Relaxed structures: TiMnSi2

In TiMnSi2, every Ti atom was replaced by Cr, Zr, Nb or Hf. Each began in the structure of TiMnSi2, and the atoms and the lattice relaxed within its symmetry.

TiMnSi2 (Pmn21), spin-polarized, relaxed in PBEsol (GPAW):
{"group": "Pmn2_1", "cell": {"a": 3.766, "b": 5.78, "c": 4.743}, "sites": [["Mn", "2a", 0, 0.5766, 0.1435], ["Si", "2a", 0, 0.2376, 0.8448], ["Si", "2a", 0, 0.6718, 0.655], ["Ti", "2a", 0, 0.0705, 0.3567]]}

CrMnSi2 (Pmn21), held on the lattice of TiMnSi2, spin-polarized, relaxed in PBEsol (GPAW):
{"group": "Pmn2_1", "cell": {"a": 3.766, "b": 5.78, "c": 4.743}, "sites": [["Cr", "2a", 0, 0.0665, 0.3545], ["Mn", "2a", 0, 0.5735, 0.145], ["Si", "2a", 0, 0.2192, 0.8405], ["Si", "2a", 0, 0.6928, 0.66]]}
